Relaxed structures: ZrNbNi2Ge4

In ZrNbNi2Ge4, a fraction x of the Nb atoms was replaced by Ta. Every composition used one cell of 16 atoms with 2 of these sites, and the atoms and the lattice relaxed.

ZrNbNi2Ge4 (P4mm), spin-polarized, relaxed in r2SCAN:
{"group": "P4mm", "cell": {"a": 3.71, "c": 9.003}, "sites": [["Ge", "1a", 0, 0, 0.5661], ["Ge", "1b", 0.5, 0.5, 0.8943], ["Ge", "2c", 0, 0.5, 0.2455], ["Nb", "1b", 0.5, 0.5, 0.4743], ["Ni", "2c", 0, 0.5, 0.7319], ["Zr", "1a", 0, 0, 0.0026]]}

ZrNbNi2Ge4 (P4mm), spin-polarized, relaxed in PBEsol:
{"group": "P4mm", "cell": {"a": 3.705, "c": 8.832}, "sites": [["Ge", "1a", 0, 0, 0.5649], ["Ge", "1b", 0.5, 0.5, 0.8977], ["Ge", "2c", 0, 0.5, 0.2446], ["Nb", "1b", 0.5, 0.5, 0.4764], ["Ni", "2c", 0, 0.5, 0.7324], ["Zr", "1a", 0, 0, 0.9993]]}

Zr2TaNbNi4Ge8 (I4mm), relaxed in PBEsol:
{"group": "I4mm", "cell": {"a": 5.245, "c": 17.598}, "sites": [["Ge", "2a", 0, 0, 0.4493], ["Ge", "2a", 0, 0, 0.9487], ["Ge", "4b", 0, 0.5, 0.2821], ["Ge", "8c", 0.2497, 0.2497, 0.1225], ["Nb", "2a", 0, 0, 0.7382], ["Ni", "8c", 0.2494, 0.2494, 0.3659], ["Ta", "2a", 0, 0, 0.2394], ["Zr", "4b", 0, 0.5, 0.4996]]}
